Relaxed structures: MoInF6

In MoInF6, every In atom was replaced by Ga or Tl. Each began in the structure of MoInF6, and the atoms and the lattice relaxed within its symmetry.

MoInF6 (Fm-3m), spin-polarized, unstable to distortion according to a learned potential, relaxed in r2SCAN (VASP):
{"group": "Fm-3m", "cell": {"a": 8.246}, "sites": [["F", "24e", 0, 0, 0.251], ["In", "4a", 0, 0, 0], ["Mo", "4b", 0, 0, 0.5]]}

MoInF6 (Fm-3m), spin-polarized, unstable to distortion according to a learned potential, relaxed in PBEsol (VASP):
{"group": "Fm-3m", "cell": {"a": 8.221}, "sites": [["F", "24e", 0, 0, 0.2518], ["In", "4a", 0, 0, 0], ["Mo", "4b", 0, 0, 0.5]]}

MoGaF6 (Fm-3m), spin-polarized, unstable to distortion according to a learned potential, relaxed in PBEsol (VASP):
{"group": "Fm-3m", "cell": {"a": 7.857}, "sites": [["F", "24e", 0, 0, 0.2404], ["Ga", "4a", 0, 0, 0], ["Mo", "4b", 0, 0, 0.5]]}

MoTlF6 (Fm-3m), spin-polarized, relaxed in PBEsol (VASP):
{"group": "Fm-3m", "cell": {"a": 9.3}, "sites": [["F", "24e", 0, 0, 0.2967], ["Mo", "4b", 0, 0, 0.5], ["Tl", "4a", 0, 0, 0]]}
